Relaxed structures: Cu2GeTe3

In Cu2GeTe3, one Ge atom in 5 was replaced by B, Sn or Pb. All runs used one cell of 30 atoms, in which the atoms and the lattice relaxed.

B substituting for Ge in Cu2GeTe3 (Cm), 1 in 5, relaxed in r2SCAN:
30
Lattice="6.2862 -6.2649 -2.9568 6.2862 6.2649 -2.9568 8.3894 0 5.9307" pbc="T T T"
Te 10.733 0 -4.551
Te 14.421 0 -4.558
Cu 10.553 -2.053 -3.011
Cu 10.553 2.053 -3.011
Te 4.19 -2.182 -1.598
Te 8.424 -2.165 -1.615
Te 4.19 2.182 -1.598
Te 8.424 2.165 -1.615
Te 12.605 -2.209 -1.52
Te 12.605 2.209 -1.52
Ge 4.093 0 -0.17
Ge 8.365 0 -0.159
Cu 8.35 -4.203 -0.084
Ge 12.613 0 -0.133
Ge 16.853 0 -0.129
Cu 8.35 4.203 -0.084
Cu 12.595 -4.202 0.086
Cu 12.595 4.202 0.086
Te 10.423 -4.092 1.399
Te 10.423 4.092 1.399
Te 6.227 0 1.521
Te 10.476 0 1.536
Te 14.661 -4.357 1.571
Te 14.727 0 1.56
Te 14.661 4.357 1.571
Cu 14.69 -2.18 2.923
Cu 14.69 2.18 2.923
Cu 10.417 -2.094 3.002
Cu 10.417 2.094 3.002
B 8.39 0 5.795

B substituting for Ge in Cu2GeTe3 (Cm), 1 in 5, relaxed in PBEsol:
30
Lattice="6.2607 -6.2153 -2.9169 6.2607 6.2153 -2.9169 8.3592 0 5.8585" pbc="T T T"
Te 10.707 0 -4.48
Te 14.345 0 -4.485
Cu 10.515 -2.032 -2.967
Cu 10.515 2.032 -2.967
Te 4.174 -2.184 -1.593
Te 8.395 -2.162 -1.609
Te 4.174 2.184 -1.593
Te 8.395 2.162 -1.609
Te 12.556 -2.214 -1.507
Te 12.556 2.214 -1.507
Ge 4.072 0 -0.164
Cu 8.316 -4.172 -0.083
Ge 8.331 0 -0.142
Ge 12.569 0 -0.122
Ge 16.793 0 -0.117
Cu 8.316 4.172 -0.083
Cu 12.545 -4.17 0.097
Cu 12.545 4.17 0.097
Te 10.376 -4.041 1.37
Te 10.376 4.041 1.37
Te 6.195 0 1.524
Te 10.44 0 1.539
Te 14.604 -4.321 1.552
Te 14.676 0 1.566
Te 14.604 4.321 1.552
Cu 14.637 -2.162 2.891
Cu 14.637 2.162 2.891
Cu 10.376 -2.079 2.972
Cu 10.376 2.079 2.972
B 8.362 0 5.738

Sn substituting for Ge in Cu2GeTe3 (Cm), 1 in 5, relaxed in r2SCAN:
30
Lattice="6.455 -6.3624 -2.9819 6.455 6.3624 -2.9819 8.6029 0 5.9554" pbc="T T T"
Te 10.643 0 -4.371
Te 15.166 0 -4.368
Cu 10.722 -2.156 -2.973
Cu 6.449 -2.097 -2.976
Cu 6.449 2.097 -2.976
Cu 10.722 2.156 -2.973
Te 4.304 -2.19 -1.587
Te 8.585 -2.204 -1.572
Te 12.891 -2.177 -1.622
Te 4.304 2.19 -1.587
Te 8.585 2.204 -1.572
Te 12.891 2.177 -1.622
Ge 8.612 0 -0.153
Ge 12.889 0 -0.162
Ge 17.185 0 -0.17
Cu 12.908 -4.213 -0.056
Ge 4.336 0 -0.146
Cu 12.908 4.213 -0.056
Cu 8.62 -4.213 0.029
Cu 8.62 4.213 0.029
Te 15.066 -4.05 1.31
Te 15.066 4.05 1.31
Te 10.79 -4.167 1.377
Te 10.79 4.167 1.377
Te 6.48 0 1.523
Te 10.756 0 1.525
Te 15.042 0 1.5
Cu 10.781 -2.139 2.95
Cu 10.781 2.139 2.95
Sn 8.599 0 5.799

Sn substituting for Ge in Cu2GeTe3 (Cm), 1 in 5, relaxed in PBEsol:
30
Lattice="6.4196 -6.3126 -2.9513 6.4196 6.3126 -2.9513 8.5534 0 5.8894" pbc="T T T"
Te 10.586 0 -4.307
Te 15.079 0 -4.304
Cu 6.414 -2.081 -2.94
Cu 10.663 -2.139 -2.943
Cu 6.414 2.081 -2.94
Cu 10.663 2.139 -2.943
Te 4.28 -2.191 -1.585
Te 8.539 -2.206 -1.571
Te 12.82 -2.177 -1.622
Te 4.28 2.191 -1.585
Te 8.539 2.206 -1.571
Te 12.82 2.177 -1.622
Ge 12.815 0 -0.156
Ge 17.091 0 -0.17
Cu 12.837 -4.18 -0.057
Ge 4.31 0 -0.138
Ge 8.564 0 -0.149
Cu 12.837 4.18 -0.057
Cu 8.571 -4.181 0.03
Cu 8.571 4.181 0.03
Te 10.732 -4.115 1.344
Te 14.981 -3.994 1.277
Te 14.981 3.994 1.277
Te 10.732 4.115 1.344
Te 6.444 0 1.524
Te 10.692 0 1.527
Te 14.959 0 1.5
Cu 10.718 -2.122 2.919
Cu 10.718 2.122 2.919
Sn 8.549 0 5.733

Pb substituting for Ge in Cu2GeTe3 (Cm), 1 in 5, relaxed in r2SCAN:
30
Lattice="6.4702 -6.3815 -2.9874 6.4702 6.3815 -2.9874 8.6226 0 5.9652" pbc="T T T"
Te 10.552 0 -4.333
Te 15.303 0 -4.336
Cu 10.713 -2.17 -2.975
Cu 10.713 2.17 -2.975
Te 12.91 -2.166 -1.654
Te 12.91 2.166 -1.654
Te 4.319 -2.19 -1.579
Te 8.585 -2.22 -1.555
Te 4.319 2.19 -1.579
Te 8.585 2.22 -1.555
Ge 8.64 0 -0.152
Ge 12.901 0 -0.171
Ge 17.207 0 -0.165
Cu 12.952 -4.204 -0.079
Ge 4.377 0 -0.124
Cu 12.952 4.204 -0.079
Cu 8.66 -4.229 0.045
Cu 8.66 4.229 0.045
Te 15.107 -3.977 1.255
Te 15.107 3.977 1.255
Te 10.841 -4.18 1.383
Te 10.841 4.18 1.383
Te 6.524 0 1.534
Te 10.782 0 1.534
Te 15.053 0 1.487
Cu 10.814 -2.151 2.957
Cu 15.081 -2.095 2.978
Cu 15.081 2.095 2.978
Cu 10.814 2.151 2.957
Pb 8.611 0 5.809

Pb substituting for Ge in Cu2GeTe3 (Cm), 1 in 5, relaxed in PBEsol:
30
Lattice="6.4249 -6.3303 -2.9569 6.4249 6.3303 -2.9569 8.5643 0 5.9087" pbc="T T T"
Te 10.483 0 -4.268
Te 15.19 0 -4.269
Cu 6.416 -2.078 -2.951
Cu 6.416 2.078 -2.951
Cu 10.643 -2.154 -2.943
Cu 10.643 2.154 -2.943
Te 4.288 -2.191 -1.578
Te 8.527 -2.223 -1.553
Te 12.82 -2.167 -1.646
Te 4.288 2.191 -1.578
Te 8.527 2.223 -1.553
Te 12.82 2.167 -1.646
Ge 12.813 0 -0.157
Ge 17.093 0 -0.161
Cu 12.859 -4.173 -0.077
Ge 4.345 0 -0.12
Ge 8.58 0 -0.148
Cu 12.859 4.173 -0.077
Cu 8.597 -4.194 0.05
Cu 8.597 4.194 0.05
Te 15 -3.927 1.234
Te 15 3.927 1.234
Te 10.766 -4.126 1.356
Te 10.766 4.126 1.356
Te 6.476 0 1.538
Te 10.703 0 1.543
Te 14.956 0 1.496
Cu 10.74 -2.132 2.932
Cu 10.74 2.132 2.932
Pb 8.553 0 5.754
